Relaxed structures: Ga6N3P2As

In Ga6N3P2As, every Ga atom was replaced by Al or In. Each began in the structure of Ga6N3P2As, and the atoms and the lattice relaxed within its symmetry.

Ga6N3P2As (P3m1), relaxed in LDA (CP2K):
{"group": "P3m1", "cell": {"a": 3.509, "c": 17.524}, "sites": [["As", "1b", "1/3", "2/3", 0.7805], ["Ga", "1b", "1/3", "2/3", 0.36], ["Ga", "1b", "1/3", "2/3", 0.6409], ["Ga", "1b", "1/3", "2/3", 0.9859], ["Ga", "1c", "2/3", "1/3", 0.1733], ["Ga", "1c", "2/3", "1/3", 0.5009], ["Ga", "1c", "2/3", "1/3", 0.8448], ["N", "1b", "1/3", "2/3", 0.4717], ["N", "1c", "2/3", "1/3", 0.612], ["N", "1c", "2/3", "1/3", 0.9552], ["P", "1b", "1/3", "2/3", 0.1194], ["P", "1c", "2/3", "1/3", 0.3053]]}

Al6N3P2As (P3m1), relaxed in PBEsol (VASP):
{"group": "P3m1", "cell": {"a": 3.489, "c": 17.376}, "sites": [["Al", "1b", "1/3", "2/3", 0.3684], ["Al", "1b", "1/3", "2/3", 0.6342], ["Al", "1b", "1/3", "2/3", 0.9806], ["Al", "1c", "2/3", "1/3", 0.1743], ["Al", "1c", "2/3", "1/3", 0.5025], ["Al", "1c", "2/3", "1/3", 0.8446], ["As", "1b", "1/3", "2/3", 0.7766], ["N", "1b", "1/3", "2/3", 0.4779], ["N", "1c", "2/3", "1/3", 0.6106], ["N", "1c", "2/3", "1/3", 0.9534], ["P", "1b", "1/3", "2/3", 0.1166], ["P", "1c", "2/3", "1/3", 0.3101]]}

Al6N3P2As (P3m1), relaxed in LDA (CP2K):
{"group": "P3m1", "cell": {"a": 3.463, "c": 17.201}, "sites": [["Al", "1b", "1/3", "2/3", 0.368], ["Al", "1b", "1/3", "2/3", 0.6351], ["Al", "1b", "1/3", "2/3", 0.9804], ["Al", "1c", "2/3", "1/3", 0.174], ["Al", "1c", "2/3", "1/3", 0.5027], ["Al", "1c", "2/3", "1/3", 0.8441], ["As", "1b", "1/3", "2/3", 0.7774], ["N", "1b", "1/3", "2/3", 0.4776], ["N", "1c", "2/3", "1/3", 0.6108], ["N", "1c", "2/3", "1/3", 0.9529], ["P", "1b", "1/3", "2/3", 0.1169], ["P", "1c", "2/3", "1/3", 0.3102]]}

In6N3P2As (P3m1), relaxed in PBEsol (VASP):
{"group": "P3m1", "cell": {"a": 3.837, "c": 19.247}, "sites": [["As", "1b", "1/3", "2/3", 0.7787], ["In", "1b", "1/3", "2/3", 0.3603], ["In", "1b", "1/3", "2/3", 0.6391], ["In", "1b", "1/3", "2/3", 0.9865], ["In", "1c", "2/3", "1/3", 0.1741], ["In", "1c", "2/3", "1/3", 0.5001], ["In", "1c", "2/3", "1/3", 0.8449], ["N", "1b", "1/3", "2/3", 0.4734], ["N", "1c", "2/3", "1/3", 0.6128], ["N", "1c", "2/3", "1/3", 0.9565], ["P", "1b", "1/3", "2/3", 0.119], ["P", "1c", "2/3", "1/3", 0.3048]]}

In6N3P2As (P3m1), relaxed in LDA (CP2K):
{"group": "P3m1", "cell": {"a": 3.812, "c": 19.147}, "sites": [["As", "1b", "1/3", "2/3", 0.7789], ["In", "1b", "1/3", "2/3", 0.3601], ["In", "1b", "1/3", "2/3", 0.6399], ["In", "1b", "1/3", "2/3", 0.9864], ["In", "1c", "2/3", "1/3", 0.1739], ["In", "1c", "2/3", "1/3", 0.5003], ["In", "1c", "2/3", "1/3", 0.8445], ["N", "1b", "1/3", "2/3", 0.4733], ["N", "1c", "2/3", "1/3", 0.6131], ["N", "1c", "2/3", "1/3", 0.9563], ["P", "1b", "1/3", "2/3", 0.1187], ["P", "1c", "2/3", "1/3", 0.3045]]}

Al6N3P2As (P3m1), held on the lattice of Ga6N3P2As, relaxed in r2SCAN (VASP):
{"group": "P3m1", "cell": {"a": 3.543, "c": 17.611}, "sites": [["Al", "1b", "1/3", "2/3", 0.3669], ["Al", "1b", "1/3", "2/3", 0.6371], ["Al", "1b", "1/3", "2/3", 0.981], ["Al", "1c", "2/3", "1/3", 0.1735], ["Al", "1c", "2/3", "1/3", 0.5033], ["Al", "1c", "2/3", "1/3", 0.8437], ["As", "1b", "1/3", "2/3", 0.7789], ["N", "1b", "1/3", "2/3", 0.4757], ["N", "1c", "2/3", "1/3", 0.6103], ["N", "1c", "2/3", "1/3", 0.9521], ["P", "1b", "1/3", "2/3", 0.1175], ["P", "1c", "2/3", "1/3", 0.31]]}

Al6N3P2As (P3m1), held on the lattice of Ga6N3P2As, relaxed in PBEsol (VASP):
{"group": "P3m1", "cell": {"a": 3.53, "c": 17.615}, "sites": [["Al", "1b", "1/3", "2/3", 0.3679], ["Al", "1b", "1/3", "2/3", 0.6347], ["Al", "1b", "1/3", "2/3", 0.981], ["Al", "1c", "2/3", "1/3", 0.1741], ["Al", "1c", "2/3", "1/3", 0.5026], ["Al", "1c", "2/3", "1/3", 0.8448], ["As", "1b", "1/3", "2/3", 0.7775], ["N", "1b", "1/3", "2/3", 0.4769], ["N", "1c", "2/3", "1/3", 0.61], ["N", "1c", "2/3", "1/3", 0.953], ["P", "1b", "1/3", "2/3", 0.1173], ["P", "1c", "2/3", "1/3", 0.3102]]}

Al6N3P2As (P3m1), held on the lattice of Ga6N3P2As, relaxed in LDA (CP2K):
{"group": "P3m1", "cell": {"a": 3.509, "c": 17.524}, "sites": [["Al", "1b", "1/3", "2/3", 0.3673], ["Al", "1b", "1/3", "2/3", 0.6358], ["Al", "1b", "1/3", "2/3", 0.9811], ["Al", "1c", "2/3", "1/3", 0.1739], ["Al", "1c", "2/3", "1/3", 0.5028], ["Al", "1c", "2/3", "1/3", 0.8444], ["As", "1b", "1/3", "2/3", 0.7785], ["N", "1b", "1/3", "2/3", 0.4762], ["N", "1c", "2/3", "1/3", 0.61], ["N", "1c", "2/3", "1/3", 0.9524], ["P", "1b", "1/3", "2/3", 0.1175], ["P", "1c", "2/3", "1/3", 0.3102]]}
